Relaxed structures: BaSiO3

Hydrostatic pressure was applied to BaSiO3. The atoms and the lattice relaxed at each pressure.

BaSiO3 (P212121), at 1.5 GPa, relaxed in r2SCAN (VASP):
{"group": "P2_12_12_1", "cell": {"a": 4.563, "b": 5.585, "c": 12.313}, "sites": [["Ba", "4a", 0.2266, 0.1884, 0.143], ["O", "4a", 0.1856, 0.2808, 0.5449], ["O", "4a", 0.2386, 0.6069, 0.8326], ["O", "4a", 0.2389, 0.0741, 0.9017], ["Si", "4a", 0.1702, 0.798, 0.9259]]}

BaSiO3 (P212121), at 1.5 GPa, relaxed in PBEsol (VASP):
{"group": "P2_12_12_1", "cell": {"a": 4.526, "b": 5.54, "c": 12.296}, "sites": [["Ba", "4a", 0.2269, 0.186, 0.142], ["O", "4a", 0.1915, 0.2829, 0.5464], ["O", "4a", 0.2391, 0.0825, 0.9046], ["O", "4a", 0.2406, 0.6104, 0.8305], ["Si", "4a", 0.1707, 0.8011, 0.9257]]}

BaSiO3 (P212121), at 3 GPa, relaxed in r2SCAN (VASP):
{"group": "P2_12_12_1", "cell": {"a": 4.544, "b": 5.559, "c": 12.15}, "sites": [["Ba", "4a", 0.2242, 0.1903, 0.1432], ["O", "4a", 0.1932, 0.2816, 0.5465], ["O", "4a", 0.2342, 0.5998, 0.8326], ["O", "4a", 0.2368, 0.071, 0.8992], ["Si", "4a", 0.1649, 0.7954, 0.9253]]}

BaSiO3 (P212121), at 3 GPa, relaxed in PBEsol (VASP):
{"group": "P2_12_12_1", "cell": {"a": 4.505, "b": 5.514, "c": 12.14}, "sites": [["Ba", "4a", 0.2246, 0.1873, 0.1422], ["O", "4a", 0.1993, 0.2841, 0.548], ["O", "4a", 0.2359, 0.6039, 0.8304], ["O", "4a", 0.2369, 0.08, 0.9026], ["Si", "4a", 0.1653, 0.7988, 0.9251]]}

BaSiO3 (P212121), at 6 GPa, relaxed in r2SCAN (VASP):
{"group": "P2_12_12_1", "cell": {"a": 4.515, "b": 5.525, "c": 11.797}, "sites": [["Ba", "4a", 0.2182, 0.1959, 0.1435], ["O", "4a", 0.2079, 0.2811, 0.5501], ["O", "4a", 0.2258, 0.5835, 0.8333], ["O", "4a", 0.2317, 0.0619, 0.8927], ["Si", "4a", 0.1537, 0.7887, 0.9239]]}

BaSiO3 (P212121), at 6 GPa, relaxed in PBEsol (VASP):
{"group": "P2_12_12_1", "cell": {"a": 4.474, "b": 5.476, "c": 11.809}, "sites": [["Ba", "4a", 0.2182, 0.1911, 0.1426], ["O", "4a", 0.2146, 0.2848, 0.5512], ["O", "4a", 0.2263, 0.5897, 0.8306], ["O", "4a", 0.2312, 0.0731, 0.8974], ["Si", "4a", 0.1536, 0.7933, 0.9239]]}
